Magnetic moments of Lu4Ni13C4 (Cmmm)

The starting structure is Materials Project mp-865141.

Method
VASP relaxed the atoms and the lattice in PBE, with PBE PAW potentials (C, Ni_pv, Lu_3), a 520 eV cutoff, Gaussian smearing of 0.1 eV and 3×3×7 k-points along the computed cell's own vectors. The spins are collinear and spin–orbit coupling is left out, so no moment has an orbital part. An atom's moment is the part within a sphere round it, so the atoms' moments needn't add up to the cell's.

Computing times, on virtual CPUs of a shared server
Method | k-points | Work | Runs | Total CPU time
PBE (VASP) | 3×3×7 | 1 cell of 21 atoms, relaxed | 4 | 5.3 h
A total includes any relaxation, mostly from another method's geometry, and further runs for band edges, spin states, other properties or references, whose cells and meshes can differ.

The PBE formation energy is against the pure elements, each relaxed by the same method, and has no fitted corrections. In a test on known compounds, such values lay typically 0.05 eV per atom from measured enthalpies, and over 0.18 in one case of ten. It doesn't show whether the crystal is stable against other compounds.

Structure
The crystal is orthorhombic (Cmmm). Its 21-atom cell in fractional coordinates:
a, b, c = 8.318, 8.318, 3.807 Å; α, β, γ = 90°, 90°, 91.32°
C 0.5 0 0.5
C 0 0.5 0.5
C 0.9428 0.0572 0.5
C 0.0572 0.9428 0.5
Ni 0.5 0.5 0.5
Ni 0.7157 0.0705 0.5
Ni 0.2843 0.9295 0.5
Ni 0.9295 0.2843 0.5
Ni 0.0705 0.7157 0.5
Ni 0.5 0 0
Ni 0 0.5 0
Ni 0.5754 0.7913 0.5
Ni 0.4246 0.2087 0.5
Ni 0.2087 0.4246 0.5
Ni 0.7913 0.5754 0.5
Ni 0.6234 0.6234 0
Ni 0.3766 0.3766 0
Lu 0.3132 0.6868 0
Lu 0.6868 0.3132 0
Lu 0.8481 0.8481 0
Lu 0.1519 0.1519 0

Spin moments in μB, in the same order of atoms:
PBE: 0.00 0.00 0.00 0.00 0.00 0.00 0.00 0.00 0.00 0.00 0.00 0.00 0.00 0.00 0.00 0.00 0.00 0.00 0.00 0.00 0.00

Results
Net spin moment of the 21-atom cell: PBE gives 0.00 μB
Formation energy: PBE gives −0.363 eV/atom
Volume: PBE gives 12.54 Å³ per atom

In PBE the state given has no atom with a moment of 0.1 μB or more, and no gap or one of under 0.1 eV. Its spins started with sizes of 1.5 μB on Ni. The crystal was first relaxed from a start with parallel spins, and two other patterns of signs were then tried at that geometry. Both ended with much the same moments as the first. An order that wasn't tried may lie lower. The relaxation kept the symmetry of the atoms and their starting spins. Any distortions of under 0.02 Å were then averaged out.